Crystal record: Li3Fe4CdO8 (C2/m)

The starting structure is that of Li3MgNi4O8 (R-3m), with Ni replaced by Fe, and Mg replaced by Cd.

VASP relaxed the atoms and the lattice in PBE+U, with PBE PAW potentials (Li_sv, O, Fe_pv, Cd), a 520 eV cutoff, Gaussian smearing of 0.05 eV, U = 5.3 eV on Fe d and 5×5×5 k-points along the computed cell's own vectors. r2SCAN was run once at that geometry, with no U, from the same starting spins. The spins are collinear and spin–orbit coupling is left out, so no moment has an orbital part. An atom's moment is the part within a sphere round it, so the atoms' moments needn't add up to the cell's. In a test, such moments on V to Ni lay typically 0.2 to 0.4 μB from measured ordered moments. In a test, a search of spin orders like the one below ended with antiparallel spins for three in four known antiferromagnets, and with parallel ones for seven in eight ferromagnets.

Computing times, on virtual CPUs of a shared Intel Xeon server
Method | k-points | Work | Runs | Total CPU time
PBE+U (VASP) | 5×5×5 | 1 cell of 16 atoms, relaxed | 9 | 6 h
r2SCAN (VASP) | 5×5×5 | 1 cell of 16 atoms, fixed geometry | 1 | 65 min
A total includes any relaxation, mostly from another method's geometry, and further runs for band edges, spin states, other properties or references, whose cells and meshes can differ.

A machine-learned potential finds that the relaxed structure, once disturbed, distorts and gains about 9 meV per atom or more. The PBE+U formation energy is against the pure elements, each relaxed by the same method but with no U on Fe. It includes the fitted corrections of Wang et al. (2021) that the Materials Project uses: −0.687 eV for each O and −2.256 eV for each Fe. In a test on known compounds, such values lay typically 0.05 eV per atom from measured enthalpies, and over 0.18 in one case of ten. It doesn't show whether the crystal is stable against other compounds.

Net spin moment of the 16-atom cell: PBE+U gives 9.00 μB, r2SCAN gives 9.05 μB
Formation energy: PBE+U gives −1.759 eV/atom
Volume: PBE+U gives 10.17 Å³ per atom

In PBE+U the state given has antiparallel spins that don't cancel, and a gap at the computed k-points. Its spins started with sizes of 5 μB on Fe. The crystal was first relaxed from a start with parallel spins, and two other patterns of signs were then tried at that geometry. The lower lay 69 meV per atom of Fe below the first state, so it was relaxed in its turn and is the one given. The first had parallel spins, with a net moment of 19.00 μB for this cell. An order that wasn't tried may lie lower. The relaxation kept the symmetry of the atoms and their starting spins. Any distortions of under 0.02 Å were then averaged out. The crystal started in the space group R-3m and ended in C2/m. That change may belong to this one state at 0 K, and need not be seen in a sample.

The crystal is monoclinic, C2/m (No. 12), with a = 10.510 Å, b = 6.082 Å, c = 6.226 Å, β = 125.2°. These and the sites are of the conventional cell, and the computed one has 16 atoms.

Element | Site | Position | Spin moment in PBE+U (μB) | Spin moment in r2SCAN (μB)
Li | 4f | 1/4, 1/4, 1/2 | 0.00 | 0.00
Li | 2c | 0, 0, 1/2 | 0.00 | 0.00
O | 8j | 0.4947, 0.2543, 0.2214 | 0.06 | 0.07
O | 4i | 0.7382, 0, 0.2245 | 0.02 | 0.07
O | 4i | 0.2347, 0, 0.2245 | 0.19 | 0.26
Fe | 4e | 1/4, 1/4, 0 | 4.05 | 3.95
Fe | 2a | 0, 0, 0 | 4.28 | 4.02
Fe | 2b | 0, 1/2, 0 | −4.27 | −4.08
Cd | 2d | 0, 1/2, 1/2 | 0.04 | 0.04